Relaxed structures: Y2AgC

In Y2AgC, every Y atom was replaced by Sc, La or Lu. Each began in the structure of Y2AgC, and the atoms and the lattice relaxed within its symmetry.

Y2AgC (R-3m), relaxed in PBEsol (our DFT code):
{"group": "R-3m", "cell": {"a": 3.619, "c": 21.527}, "sites": [["Ag", "3a", 0, 0, 0], ["C", "3b", 0, 0, 0.5], ["Y", "6c", 0, 0, 0.2279]]}

Y2AgC (R-3m), relaxed in AM05 (VASP):
{"group": "R-3m", "cell": {"a": 3.616, "c": 21.642}, "sites": [["Ag", "3a", 0, 0, 0], ["C", "3b", 0, 0, 0.5], ["Y", "6c", 0, 0, 0.2275]]}

Y2AgC (R-3m), relaxed in r2SCAN+SOC (our DFT code):
{"group": "R-3m", "cell": {"a": 3.683, "c": 21.516}, "sites": [["Ag", "3a", 0, 0, 0], ["C", "3b", 0, 0, 0.5], ["Y", "6c", 0, 0, 0.2281]]}

Y2AgC (R-3m), relaxed in mBEEF (VASP):
{"group": "R-3m", "cell": {"a": 3.69, "c": 21.675}, "sites": [["Ag", "3a", 0, 0, 0], ["C", "3b", 0, 0, 0.5], ["Y", "6c", 0, 0, 0.2274]]}

Y2AgC (R-3m), relaxed in HSE06 (our DFT code):
{"group": "R-3m", "cell": {"a": 3.67, "c": 21.883}, "sites": [["Ag", "3a", 0, 0, 0], ["C", "3b", 0, 0, 0.5], ["Y", "6c", 0, 0, 0.2268]]}

Y2AgC (R-3m), relaxed in HISS (our DFT code):
{"group": "R-3m", "cell": {"a": 3.675, "c": 21.88}, "sites": [["Ag", "3a", 0, 0, 0], ["C", "3b", 0, 0, 0.5], ["Y", "6c", 0, 0, 0.2266]]}

Sc2AgC (R-3m), relaxed in PBEsol (our DFT code):
{"group": "R-3m", "cell": {"a": 3.332, "c": 20.739}, "sites": [["Ag", "3a", 0, 0, 0], ["C", "3b", 0, 0, 0.5], ["Sc", "6c", 0, 0, 0.2245]]}

Sc2AgC (R-3m), relaxed in r2SCAN+SOC (our DFT code):
{"group": "R-3m", "cell": {"a": 3.382, "c": 20.71}, "sites": [["Ag", "3a", 0, 0, 0], ["C", "3b", 0, 0, 0.5], ["Sc", "6c", 0, 0, 0.2244]]}

Sc2AgC (R-3m), relaxed in mBEEF (VASP):
{"group": "R-3m", "cell": {"a": 3.39, "c": 20.929}, "sites": [["Ag", "3a", 0, 0, 0], ["C", "3b", 0, 0, 0.5], ["Sc", "6c", 0, 0, 0.2246]]}

Sc2AgC (R-3m), relaxed in HSE06 (our DFT code):
{"group": "R-3m", "cell": {"a": 3.355, "c": 21.426}, "sites": [["Ag", "3a", 0, 0, 0], ["C", "3b", 0, 0, 0.5], ["Sc", "6c", 0, 0, 0.2229]]}

Sc2AgC (R-3m), relaxed in HISS (our DFT code) (doubtful: it relaxed to a cell whose proportions differ from the given one's by over 8%):
{"group": "R-3m", "cell": {"a": 3.319, "c": 22.12}, "sites": [["Ag", "3a", 0, 0, 0], ["C", "3b", 0, 0, 0.5], ["Sc", "6c", 0, 0, 0.2218]]}

La2AgC (R-3m), relaxed in PBEsol (our DFT code):
{"group": "R-3m", "cell": {"a": 3.719, "c": 23.638}, "sites": [["Ag", "3a", 0, 0, 0], ["C", "3b", 0, 0, 0.5], ["La", "6c", 0, 0, 0.2286]]}

La2AgC (R-3m), relaxed in r2SCAN+SOC (our DFT code):
{"group": "R-3m", "cell": {"a": 3.81, "c": 23.7}, "sites": [["Ag", "3a", 0, 0, 0], ["C", "3b", 0, 0, 0.5], ["La", "6c", 0, 0, 0.2285]]}

La2AgC (R-3m), relaxed in mBEEF (VASP):
{"group": "R-3m", "cell": {"a": 3.782, "c": 23.999}, "sites": [["Ag", "3a", 0, 0, 0], ["C", "3b", 0, 0, 0.5], ["La", "6c", 0, 0, 0.2269]]}

La2AgC (R-3m), relaxed in HSE06 (our DFT code):
{"group": "R-3m", "cell": {"a": 3.803, "c": 24.148}, "sites": [["Ag", "3a", 0, 0, 0], ["C", "3b", 0, 0, 0.5], ["La", "6c", 0, 0, 0.2269]]}

La2AgC (R-3m), relaxed in HISS (our DFT code):
{"group": "R-3m", "cell": {"a": 3.818, "c": 24.15}, "sites": [["Ag", "3a", 0, 0, 0], ["C", "3b", 0, 0, 0.5], ["La", "6c", 0, 0, 0.2268]]}

Lu2AgC (R-3m), relaxed in PBEsol (our DFT code):
{"group": "R-3m", "cell": {"a": 3.488, "c": 21.261}, "sites": [["Ag", "3a", 0, 0, 0], ["C", "3b", 0, 0, 0.5], ["Lu", "6c", 0, 0, 0.2269]]}

Lu2AgC (R-3m), relaxed in AM05 (VASP):
{"group": "R-3m", "cell": {"a": 3.491, "c": 21.374}, "sites": [["Ag", "3a", 0, 0, 0], ["C", "3b", 0, 0, 0.5], ["Lu", "6c", 0, 0, 0.2267]]}

Lu2AgC (R-3m), relaxed in r2SCAN+SOC (our DFT code):
{"group": "R-3m", "cell": {"a": 3.535, "c": 21.23}, "sites": [["Ag", "3a", 0, 0, 0], ["C", "3b", 0, 0, 0.5], ["Lu", "6c", 0, 0, 0.2269]]}

Lu2AgC (R-3m), relaxed in mBEEF (VASP):
{"group": "R-3m", "cell": {"a": 3.564, "c": 20.789}, "sites": [["Ag", "3a", 0, 0, 0], ["C", "3b", 0, 0, 0.5], ["Lu", "6c", 0, 0, 0.2286]]}

Lu2AgC (R-3m), relaxed in HSE06 (our DFT code):
{"group": "R-3m", "cell": {"a": 3.558, "c": 21.716}, "sites": [["Ag", "3a", 0, 0, 0], ["C", "3b", 0, 0, 0.5], ["Lu", "6c", 0, 0, 0.2261]]}

Lu2AgC (R-3m), relaxed in HISS (our DFT code):
{"group": "R-3m", "cell": {"a": 3.549, "c": 21.823}, "sites": [["Ag", "3a", 0, 0, 0], ["C", "3b", 0, 0, 0.5], ["Lu", "6c", 0, 0, 0.2257]]}

La2AgC (R-3m), held on the lattice of Y2AgC, relaxed in r2SCAN (our DFT code):
{"group": "R-3m", "cell": {"a": 3.683, "c": 21.524}, "sites": [["Ag", "3a", 0, 0, 0], ["C", "3b", 0, 0, 0.5], ["La", "6c", 0, 0, 0.232]]}

La2AgC (R-3m), held on the lattice of Y2AgC, relaxed in PBEsol (our DFT code):
{"group": "R-3m", "cell": {"a": 3.619, "c": 21.527}, "sites": [["Ag", "3a", 0, 0, 0], ["C", "3b", 0, 0, 0.5], ["La", "6c", 0, 0, 0.2319]]}

La2AgC (R-3m), held on the lattice of Y2AgC, relaxed in r2SCAN+SOC (our DFT code):
{"group": "R-3m", "cell": {"a": 3.683, "c": 21.517}, "sites": [["Ag", "3a", 0, 0, 0], ["C", "3b", 0, 0, 0.5], ["La", "6c", 0, 0, 0.2321]]}

La2AgC (R-3m), held on the lattice of Y2AgC, relaxed in mBEEF (VASP):
{"group": "R-3m", "cell": {"a": 3.69, "c": 21.673}, "sites": [["Ag", "3a", 0, 0, 0], ["C", "3b", 0, 0, 0.5], ["La", "6c", 0, 0, 0.231]]}

La2AgC (R-3m), held on the lattice of Y2AgC, relaxed in HSE06 (our DFT code):
{"group": "R-3m", "cell": {"a": 3.67, "c": 21.88}, "sites": [["Ag", "3a", 0, 0, 0], ["C", "3b", 0, 0, 0.5], ["La", "6c", 0, 0, 0.2311]]}

La2AgC (R-3m), held on the lattice of Y2AgC, relaxed in HISS (our DFT code):
{"group": "R-3m", "cell": {"a": 3.675, "c": 21.878}, "sites": [["Ag", "3a", 0, 0, 0], ["C", "3b", 0, 0, 0.5], ["La", "6c", 0, 0, 0.2309]]}
